Relaxed structures: Fe4CoNi3

In Fe4CoNi3, every Co atom was replaced by Mn or Pt. Each began in the structure of Fe4CoNi3, and the atoms and the lattice relaxed within its symmetry.

Fe4PtNi3 (I4/mmm), held on the lattice of Fe4CoNi3, spin-polarized, relaxed in PBEsol (VASP):
{"group": "I4/mmm", "cell": {"a": 4.964, "c": 6.978}, "sites": [["Fe", "8f", 0.25, 0.25, 0.25], ["Ni", "2b", 0, 0, 0.5], ["Ni", "4c", 0, 0.5, 0], ["Pt", "2a", 0, 0, 0]]}
